Relaxed structures: TiCuAl4

In TiCuAl4, one Cu atom in 4 was replaced by Pd, Ag or Pt. All runs used one cell of 24 atoms, in which the atoms and the lattice relaxed.

TiCuAl4 (I-4m2), relaxed in PBE (VASP):
{"group": "I-4m2", "cell": {"a": 3.93, "c": 23.583}, "sites": [["Al", "4e", 0, 0, 0.25], ["Al", "4e", 0, 0, 0.4178], ["Al", "4f", 0, 0.5, 0.0006], ["Al", "4f", 0, 0.5, 0.6617], ["Cu", "4e", 0, 0, 0.0786], ["Ti", "4f", 0, 0.5, 0.1682]]}

Pd substituting for Cu in TiCuAl4 (I-4m2), 1 in 4, relaxed in PBE (VASP):
24
Lattice="-3.9445 3.9405 0 -3.9437 -3.9398 0 1.9719 1.9699 11.7741" pbc="T T T"
Al -3.945 -1.992 0.033
Al -3.943 1.993 0.033
Al -1.972 -1.97 1.931
Cu -3.944 0 1.854
Cu 0 0 1.886
Al -1.972 1.97 1.931
Al -5.919 0 3.808
Al -1.969 0.001 3.808
Ti -3.944 -1.964 3.936
Ti -3.944 1.965 3.936
Al -1.972 -1.97 5.871
Al -3.944 0 5.877
Al 0 0 5.874
Al -1.972 1.97 5.877
Ti -3.965 1.969 7.794
Ti 0.02 1.972 7.794
Al -1.972 0.011 7.958
Al -1.973 3.929 7.958
Al -3.944 0 9.819
Al 0 0 9.816
Cu -1.972 -1.97 9.909
Pd -1.972 1.97 10.053
Al -3.985 1.97 11.767
Al 0.04 1.971 11.767

Ag substituting for Cu in TiCuAl4 (I-4m2), 1 in 4, relaxed in PBE (VASP):
24
Lattice="-3.9431 3.9505 0 -3.9425 -3.9499 0 1.9712 1.975 11.9106" pbc="T T T"
Al -5.955 0 0.044
Al -1.93 0 0.044
Al -3.943 -2.011 0.066
Al -3.943 2.012 0.066
Cu -3.943 0 1.88
Cu 0 0 1.935
Al -1.971 -1.975 1.983
Al -1.972 1.975 1.982
Al -5.914 -0.001 3.854
Al -1.972 0.001 3.854
Ti -3.943 -1.971 4.012
Ti -3.942 1.972 4.012
Al -1.971 -1.975 5.925
Al -3.943 0 5.934
Al 0 0 5.933
Al -1.972 1.975 5.937
Ti -3.957 1.975 7.848
Ti 0.014 1.976 7.848
Al -1.971 -0.022 8.006
Al -1.972 3.972 8.006
Al -3.943 0 9.938
Al 0 0 9.937
Cu -1.971 -1.975 10.018
Ag -1.972 1.975 10.043

Pt substituting for Cu in TiCuAl4 (I-4m2), 1 in 4, relaxed in PBE (VASP):
24
Lattice="-3.9408 3.9327 0 -3.9396 -3.9315 0 1.9698 1.9658 11.7941" pbc="T T T"
Al -3.941 -1.98 0.019
Al -3.939 1.981 0.019
Al -1.97 -1.966 1.926
Cu -3.94 0.001 1.879
Cu 0 0 1.91
Al -1.97 1.966 1.926
Al -5.913 0 3.816
Al -1.968 0.001 3.816
Ti -3.94 -1.96 3.946
Ti -3.94 1.962 3.946
Al -1.97 -1.966 5.882
Al -3.94 0.001 5.888
Al 0 0 5.885
Al -1.97 1.966 5.885
Ti -3.958 1.965 7.806
Ti 0.017 1.967 7.806
Al -1.97 0.005 7.974
Al -1.971 3.928 7.974
Al -3.94 0.001 9.827
Al 0 0 9.824
Cu -1.97 -1.966 9.939
Pt -1.97 1.966 10.071
Al -3.99 1.966 11.783
Al 0.049 1.967 11.783
